Relaxed structures: Hf3Ti2Ga3

Biaxial strain was applied to Hf3Ti2Ga3 in the (0001) plane. Positive strain is tensile. Indices refer to the conventional cell of the ordered crystal (P63/mcm). The atoms and the rest of the lattice relaxed, so that the only stress is the imposed one.

Hf3Ti2Ga3 (P63/mcm), spin-polarized, relaxed in PBEsol:
{"group": "P6_3/mcm", "cell": {"a": 7.784, "c": 5.388}, "sites": [["Ga", "6g", 0, 0.4007, 0.75], ["Hf", "6g", 0, 0.2413, 0.25], ["Ti", "4d", "1/3", "2/3", 0]]}

Hf3Ti2Ga3 (P63/mcm), -1.6% biaxial strain in the (0001) plane, spin-polarized, relaxed in PBEsol:
{"group": "P6_3/mcm", "cell": {"a": 7.659, "c": 5.434}, "sites": [["Ga", "6g", 0, 0.4017, 0.75], ["Hf", "6g", 0, 0.2407, 0.25], ["Ti", "4d", "1/3", "2/3", 0]]}

Hf3Ti2Ga3 (P63/mcm), -0.8% biaxial strain in the (0001) plane, spin-polarized, relaxed in PBEsol:
{"group": "P6_3/mcm", "cell": {"a": 7.721, "c": 5.412}, "sites": [["Ga", "6g", 0, 0.4012, 0.75], ["Hf", "6g", 0, 0.241, 0.25], ["Ti", "4d", "1/3", "2/3", 0]]}

Hf3Ti2Ga3 (P63/mcm), +0.8% biaxial strain in the (0001) plane, spin-polarized, relaxed in PBEsol:
{"group": "P6_3/mcm", "cell": {"a": 7.846, "c": 5.362}, "sites": [["Ga", "6g", 0, 0.4003, 0.75], ["Hf", "6g", 0, 0.2415, 0.25], ["Ti", "4d", "1/3", "2/3", 0]]}

Hf3Ti2Ga3 (P63/mcm), +1.6% biaxial strain in the (0001) plane, spin-polarized, relaxed in PBEsol:
{"group": "P6_3/mcm", "cell": {"a": 7.908, "c": 5.322}, "sites": [["Ga", "6g", 0, 0.4002, 0.75], ["Hf", "6g", 0, 0.2414, 0.25], ["Ti", "4d", "1/3", "2/3", 0]]}

Hf3Ti2Ga3 (P63/mcm), +1.6% biaxial strain in the (0001) plane, other dimensions held, spin-polarized, relaxed in PBEsol:
{"group": "P6_3/mcm", "cell": {"a": 7.908, "c": 5.388}, "sites": [["Ga", "6g", 0, 0.3997, 0.75], ["Hf", "6g", 0, 0.242, 0.25], ["Ti", "4d", "1/3", "2/3", 0]]}
